Relaxed structures: Ge

Films of Ge with (0001) faces were cut to different thicknesses. Hydrogen caps every broken bond. The in-plane lattice was held at the bulk's, and all atoms relaxed.

The (0001) surface of Ge (P63/mmc), 6.6 Å film, hydrogen-capped, relaxed in PBEsol (GPAW):
6
Lattice="4.0146 0 0 -2.0073 3.4768 0 0 0 20.217" pbc="T T F"
H 0 2.318 6.539
Ge 0 2.318 8.106
Ge 0 0 8.888
Ge 0 0 11.329
Ge 2.007 1.159 12.112
H 2.007 1.159 13.678

The (0001) surface of Ge (P63/mmc), 13.1 Å film, hydrogen-capped, relaxed in PBEsol (GPAW):
10
Lattice="4.0146 0 0 -2.0073 3.4768 0 0 0 26.7912" pbc="T T F"
H 0 2.318 6.537
Ge 0 2.318 8.105
Ge 0 0 8.887
Ge 0 0 11.335
Ge 2.007 1.159 12.158
Ge 2.007 1.159 14.633
Ge 0 0 15.456
Ge 0 0 17.904
Ge 0 2.318 18.687
H 0 2.318 20.254

The (0001) surface of Ge (P63/mmc), 19.7 Å film, hydrogen-capped, relaxed in PBEsol (GPAW):
14
Lattice="4.0146 0 0 -2.0073 3.4768 0 0 0 33.3654" pbc="T T F"
H 0 2.318 6.535
Ge 0 2.318 8.103
Ge 0 0 8.885
Ge 0 0 11.333
Ge 2.007 1.159 12.156
Ge 2.007 1.159 14.633
Ge 0 0 15.456
Ge 0 0 17.91
Ge 0 2.318 18.732
Ge 0 2.318 21.209
Ge 0 0 22.032
Ge 0 0 24.48
Ge 2.007 1.159 25.263
H 2.007 1.159 26.831
